Tetragonal SnHgSe2 from first principles

This crystal was derived from CdHgSe2 (P-4m2) by replacing Cd by Sn.

How was it computed?
The geometry is from PBEsol (Quantum ESPRESSO, 60 Ry cutoff) under symmetry constraints. Values from the machine-learned potential PET-OMAD-S and RPBE (GPAW) follow a separate relaxation.

Computing times, on virtual CPUs of a shared server
Method | k-points | One run
PBEsol (Quantum ESPRESSO) | 6×6×4 | 6 min on 2 CPUs
RPBE (GPAW) | 6×6×4 | not given
MS2 (VASP) | 6×6×4 | not given
PET-OMAD-S | n/a | under 1 s on 1 CPU
One run is the wall time to compute the 4-atom cell from scratch, at fixed geometry with those k-points, plus any analysis of its bands, orbitals and charges, which differs between methods.

A machine-learned potential finds that this structure, once disturbed, distorts and gains at least 86 meV per atom.

What does the calculation predict?
Property | Method and value
Formation energy (eV/atom) | PBEsol gives −0.116, PET-OMAD-S gives −0.145
Volume per atom (Å³) | PBEsol gives 32.75, PET-OMAD-S gives 32.89, RPBE gives 36.26
Highest TO phonon at Γ (cm⁻¹) | PET-OMAD-S gives 151

It has no band gap in PBEsol.

What is known of its stability?
At 0 K, PBEsol in the program GPAW finds a vibration that is very soft or unstable.

Where are the atoms?
{"space_group": "P-4m2 (No. 115)", "abc_angstrom": [4.471, 4.471, 6.554], "angles": [90, 90, 90], "sites": [["Se", "2g", 0, 0.5, 0.2248], ["Sn", "1c", 0.5, 0.5, 0.5], ["Hg", "1a", 0, 0, 0]]}

Sn has 4 Se at 2.87 Å; Hg has 4 Se at 2.68 Å.